Relaxed structures: HfSiO4

Films of HfSiO4 with (110) faces were cut to different thicknesses. Each has the bulk's composition, and bare surfaces. Indices refer to the conventional cell of the ordered crystal (F-43m). The in-plane lattice was held at the bulk's, and all atoms relaxed.

The (110) surface of HfSiO4 (F-43m), 11.7 Å film, relaxed in PBEsol (Quantum ESPRESSO):
24
Lattice="8.2163 0 0 0 5.8098 0 0 0 24.4164" pbc="T T F"
O 7.283 2.905 6.714
Hf 1.972 0 7.904
Si 8.141 2.905 7.999
O 0.993 1.579 8.104
O 0.993 4.23 8.104
O 3.357 0 9.195
O 7.429 2.905 9.489
Si 4.104 0 10.669
O 5.02 1.329 10.776
O 5.02 4.481 10.776
Hf 6.14 2.905 10.895
O 2.954 0 11.81
O 7.063 2.905 12.606
Hf 2.031 0 13.521
O 0.912 1.576 13.64
O 0.912 4.234 13.64
Si 8.212 2.905 13.748
O 3.321 0 14.927
O 7.465 2.905 15.222
O 5.101 1.325 16.312
O 5.101 4.484 16.312
Si 4.033 0 16.418
Hf 6.08 2.905 16.513
O 3.175 0 17.703
